Zr2In (Cmcm)

Zr2In was built from Ti2In (Cmcm) by replacing Ti by Zr.

PBEsol: plane-wave DFT, gave the structure
HSE06: hybrid DFT, relaxed for itself
MACE-MPA-0: machine-learned potential, relaxed for itself
r2SCAN: meta-GGA DFT, relaxed for itself

Computing times, on virtual CPUs of a shared AMD EPYC server
Method | k-points | One run
PBEsol | 12×8×12 | 64 s on 1 CPU
r2SCAN | 12×8×12 | 71 s on 1 CPU
HSE06 | 10×7×10 | 44 s on 12 CPUs
MACE-MPA-0 | n/a | under 1 s on 1 CPU
One run is the wall time to compute the 6-atom cell from scratch, at fixed geometry with those k-points, plus any analysis of its bands, orbitals and charges, which differs between methods.

HSE06 tends to make a metal's bands too wide and its moments too large, so a GGA is often nearer to measurement. The density of states is a broadened average over interpolated bands, and can be 20% or more from the value at the Fermi level itself.

{"space_group": "Cmcm (No. 63)", "abc_angstrom": [3.264, 15.64, 5.105], "angles": [90, 90, 90], "sites": [["Zr", "4c", 0, 0.0677, 0.75], ["Zr", "4c", 0, 0.2666, 0.25], ["In", "4c", 0, 0.6032, 0.25]]}

At 0 K, r2SCAN finds no imaginary vibration at the zone centre.

Property | PBEsol | HSE06 | MACE-MPA-0 | r2SCAN
Formation energy (eV/atom) | −0.276 | −0.285 | −0.223 | −0.307
Volume per atom (Å³) | 21.72 | 22.51 | 22.39 | 22.53
Bulk modulus (GPa) | n/a | n/a | 93 | 98
Density of states at E_F (states/eV per atom) | 0.94 | 0.61 | n/a | 0.88
Shear modulus (GPa) | n/a | n/a | 37 | 45
Debye temperature from elasticity (K) | n/a | n/a | 267 | 294
Highest phonon at Γ (cm⁻¹) | n/a | n/a | 170 | 189

It has no band gap in PBEsol, and the states at the Fermi level are mainly Zr d. It has none in HSE06 either.